ScRhNiIn (F-43m)

ScRhNiIn was built from ScRhNiZn (F-43m) by replacing Zn by In.

Our DFT code relaxed the cell in r2SCAN, with our DFT code's soft PAW datasets, plane waves to 500 eV, Gaussian smearing of 0.1 eV. A copy was also relaxed with the hybrid HSE06 (our DFT code).

Computing times, on virtual CPUs of a shared AMD EPYC server
Method | k-points | One run
r2SCAN (our DFT code) | 11×11×11 | 30 s on 1 CPU
r2SCAN (VASP) | 11×11×11 | not given
mBEEF (VASP) | 11×11×11 | not given
LAK (VASP) | 11×11×11 | not given
HSE06 (our DFT code) | 9×9×9 | 45 s on 4 CPUs
HISS (our DFT code) | 9×9×9 | 50 s on 4 CPUs
One run is the wall time to compute the 4-atom cell from scratch, at fixed geometry with those k-points, plus any analysis of its bands, orbitals and charges, which differs between methods.

The properties listed below are for a state with no moment on Ni. The plasma energy is the unscreened one, from the bands' slopes on the Fermi surface, which was sampled on a fine grid of its own, and not on the k-mesh. It is not the plasmon's energy, which is shifted by transitions between bands. Among metals that have been measured, Drude fits to optical data mostly come within 10% of such values for simple and noble metals. They are up to about 40% lower for transition metals and their compounds, and lower still for strongly correlated ones. The product ρλ of resistivity and mean free path follows from the Fermi surface alone, which was sampled on a fine grid of its own, and not on the k-mesh. It assumes one mean free path λ for all electrons, and gives neither ρ nor λ by itself. The smaller it is, the less resistivity a thin film's or wire's surfaces add. As a guide to real films it is rough: among metals that have been measured, fits to resistivity against thickness match it for some, and are larger for most, at times tenfold. HSE06 tends to make a metal's bands too wide and its moments too large, so a GGA is often nearer to measurement.

Property | Method and value
Formation energy (eV/atom) | r2SCAN gives −0.650, HSE06 gives −0.742
Volume per atom (Å³) | r2SCAN gives 15.85, HSE06 gives 15.86
Drude plasma energy (mean over directions), in eV | r2SCAN gives 5.34
Resistivity times mean free path, ρλ (mean over directions), in 10⁻¹⁶ Ω m² | r2SCAN gives 8.8

It has no band gap in r2SCAN. It has none in HSE06 or HISS either. BLYP in the program Quantum ESPRESSO disagrees on the volume per atom, giving 17.00 Å³.

At 0 K, HSE06 finds it unstable against strain, though the hybrid HISS in our DFT code finds no imaginary vibration at the zone centre.

The crystal is cubic (F-43m). Its primitive cell in POSCAR format:
ScRhNiIn
1.0
0 3.165 3.165
3.165 0 3.165
3.165 3.165 0
Sc Ni In Rh
1 1 1 1
Direct
0 0 0
0.75 0.75 0.75
0.5 0.5 0.5
0.25 0.25 0.25